Relaxed structures: Y3Sc3Al2N8

In Y3Sc3Al2N8, every Al atom was replaced by B or Ga. Each began in the structure of Y3Sc3Al2N8, and the atoms and the lattice relaxed within its symmetry.

Y3Sc3Al2N8 (R3m), relaxed in BEEF-vdW (VASP):
{"group": "R3m", "cell": {"a": 3.245, "c": 63.074}, "sites": [["Al", "3a", 0, 0, 0.2498], ["Al", "3a", 0, 0, 0.5015], ["N", "3a", 0, 0, 0.0629], ["N", "3a", 0, 0, 0.186], ["N", "3a", 0, 0, 0.3087], ["N", "3a", 0, 0, 0.4426], ["N", "3a", 0, 0, 0.5653], ["N", "3a", 0, 0, 0.6832], ["N", "3a", 0, 0, 0.8171], ["N", "3a", 0, 0, 0.9343], ["Sc", "3a", 0, 0, 0.13], ["Sc", "3a", 0, 0, 0.6214], ["Sc", "3a", 0, 0, 0.9959], ["Y", "3a", 0, 0, 0.373], ["Y", "3a", 0, 0, 0.7528], ["Y", "3a", 0, 0, 0.8757]]}

Y3Sc3Al2N8 (R3m), relaxed in HISS+SOC (our DFT code):
{"group": "R3m", "cell": {"a": 3.21, "c": 62.526}, "sites": [["Al", "3a", 0, 0, 0.2497], ["Al", "3a", 0, 0, 0.5016], ["N", "3a", 0, 0, 0.0629], ["N", "3a", 0, 0, 0.186], ["N", "3a", 0, 0, 0.3086], ["N", "3a", 0, 0, 0.4427], ["N", "3a", 0, 0, 0.5653], ["N", "3a", 0, 0, 0.6831], ["N", "3a", 0, 0, 0.8171], ["N", "3a", 0, 0, 0.9343], ["Sc", "3a", 0, 0, 0.13], ["Sc", "3a", 0, 0, 0.6213], ["Sc", "3a", 0, 0, 0.9958], ["Y", "3a", 0, 0, 0.373], ["Y", "3a", 0, 0, 0.7529], ["Y", "3a", 0, 0, 0.8757]]}

Y3Sc3B2N8 (R3m), unstable to distortion according to a learned potential, relaxed in PBEsol (our DFT code):
{"group": "R3m", "cell": {"a": 3.172, "c": 59.687}, "sites": [["B", "3a", 0, 0, 0.4963], ["B", "3a", 0, 0, 0.7523], ["N", "3a", 0, 0, 0.0702], ["N", "3a", 0, 0, 0.1784], ["N", "3a", 0, 0, 0.3183], ["N", "3a", 0, 0, 0.4342], ["N", "3a", 0, 0, 0.5538], ["N", "3a", 0, 0, 0.6947], ["N", "3a", 0, 0, 0.8143], ["N", "3a", 0, 0, 0.936], ["Sc", "3a", 0, 0, 0.0065], ["Sc", "3a", 0, 0, 0.383], ["Sc", "3a", 0, 0, 0.8655], ["Y", "3a", 0, 0, 0.1243], ["Y", "3a", 0, 0, 0.2449], ["Y", "3a", 0, 0, 0.6272]]}

Y3Sc3B2N8 (R3m), unstable to distortion according to a learned potential, relaxed in r2SCAN (our DFT code):
{"group": "R3m", "cell": {"a": 3.197, "c": 60.168}, "sites": [["B", "3a", 0, 0, 0.2478], ["B", "3a", 0, 0, 0.5036], ["N", "3a", 0, 0, 0.0639], ["N", "3a", 0, 0, 0.1858], ["N", "3a", 0, 0, 0.3055], ["N", "3a", 0, 0, 0.446], ["N", "3a", 0, 0, 0.5656], ["N", "3a", 0, 0, 0.6818], ["N", "3a", 0, 0, 0.8213], ["N", "3a", 0, 0, 0.9302], ["Sc", "3a", 0, 0, 0.1343], ["Sc", "3a", 0, 0, 0.6171], ["Sc", "3a", 0, 0, 0.9936], ["Y", "3a", 0, 0, 0.3728], ["Y", "3a", 0, 0, 0.755], ["Y", "3a", 0, 0, 0.8757]]}

Y3Sc3B2N8 (R3m), unstable to distortion according to a learned potential, relaxed in HISS+SOC (our DFT code):
{"group": "R3m", "cell": {"a": 3.166, "c": 59.949}, "sites": [["B", "3a", 0, 0, 0.2476], ["B", "3a", 0, 0, 0.5037], ["N", "3a", 0, 0, 0.064], ["N", "3a", 0, 0, 0.1858], ["N", "3a", 0, 0, 0.3054], ["N", "3a", 0, 0, 0.4461], ["N", "3a", 0, 0, 0.5656], ["N", "3a", 0, 0, 0.6818], ["N", "3a", 0, 0, 0.8216], ["N", "3a", 0, 0, 0.9298], ["Sc", "3a", 0, 0, 0.1344], ["Sc", "3a", 0, 0, 0.617], ["Sc", "3a", 0, 0, 0.9936], ["Y", "3a", 0, 0, 0.3729], ["Y", "3a", 0, 0, 0.755], ["Y", "3a", 0, 0, 0.8757]]}

Y3Sc3Ga2N8 (R3m), relaxed in PBEsol (our DFT code):
{"group": "R3m", "cell": {"a": 3.249, "c": 62.287}, "sites": [["Ga", "3a", 0, 0, 0.4986], ["Ga", "3a", 0, 0, 0.75], ["N", "3a", 0, 0, 0.0646], ["N", "3a", 0, 0, 0.184], ["N", "3a", 0, 0, 0.3168], ["N", "3a", 0, 0, 0.4353], ["N", "3a", 0, 0, 0.5576], ["N", "3a", 0, 0, 0.691], ["N", "3a", 0, 0, 0.8134], ["N", "3a", 0, 0, 0.9372], ["Sc", "3a", 0, 0, 0.004], ["Sc", "3a", 0, 0, 0.3783], ["Sc", "3a", 0, 0, 0.8704], ["Y", "3a", 0, 0, 0.1243], ["Y", "3a", 0, 0, 0.2474], ["Y", "3a", 0, 0, 0.6271]]}

Y3Sc3Ga2N8 (R3m), relaxed in r2SCAN (our DFT code):
{"group": "R3m", "cell": {"a": 3.265, "c": 62.751}, "sites": [["Ga", "3a", 0, 0, 0.2499], ["Ga", "3a", 0, 0, 0.5014], ["N", "3a", 0, 0, 0.0628], ["N", "3a", 0, 0, 0.1866], ["N", "3a", 0, 0, 0.3089], ["N", "3a", 0, 0, 0.4424], ["N", "3a", 0, 0, 0.5648], ["N", "3a", 0, 0, 0.6832], ["N", "3a", 0, 0, 0.8161], ["N", "3a", 0, 0, 0.9352], ["Sc", "3a", 0, 0, 0.1297], ["Sc", "3a", 0, 0, 0.6217], ["Sc", "3a", 0, 0, 0.996], ["Y", "3a", 0, 0, 0.373], ["Y", "3a", 0, 0, 0.7526], ["Y", "3a", 0, 0, 0.8757]]}

Y3Sc3Ga2N8 (R3m), relaxed in BEEF-vdW (VASP):
{"group": "R3m", "cell": {"a": 3.291, "c": 63.106}, "sites": [["Ga", "3a", 0, 0, 0.25], ["Ga", "3a", 0, 0, 0.5013], ["N", "3a", 0, 0, 0.0628], ["N", "3a", 0, 0, 0.1867], ["N", "3a", 0, 0, 0.3091], ["N", "3a", 0, 0, 0.4421], ["N", "3a", 0, 0, 0.5646], ["N", "3a", 0, 0, 0.6834], ["N", "3a", 0, 0, 0.8158], ["N", "3a", 0, 0, 0.9355], ["Sc", "3a", 0, 0, 0.1294], ["Sc", "3a", 0, 0, 0.6219], ["Sc", "3a", 0, 0, 0.9962], ["Y", "3a", 0, 0, 0.373], ["Y", "3a", 0, 0, 0.7525], ["Y", "3a", 0, 0, 0.8756]]}

Y3Sc3Ga2N8 (R3m), relaxed in HISS+SOC (our DFT code):
{"group": "R3m", "cell": {"a": 3.243, "c": 62.495}, "sites": [["Ga", "3a", 0, 0, 0.2498], ["Ga", "3a", 0, 0, 0.5015], ["N", "3a", 0, 0, 0.0628], ["N", "3a", 0, 0, 0.1865], ["N", "3a", 0, 0, 0.3089], ["N", "3a", 0, 0, 0.4424], ["N", "3a", 0, 0, 0.5648], ["N", "3a", 0, 0, 0.6833], ["N", "3a", 0, 0, 0.8163], ["N", "3a", 0, 0, 0.935], ["Sc", "3a", 0, 0, 0.1297], ["Sc", "3a", 0, 0, 0.6216], ["Sc", "3a", 0, 0, 0.996], ["Y", "3a", 0, 0, 0.373], ["Y", "3a", 0, 0, 0.7527], ["Y", "3a", 0, 0, 0.8756]]}
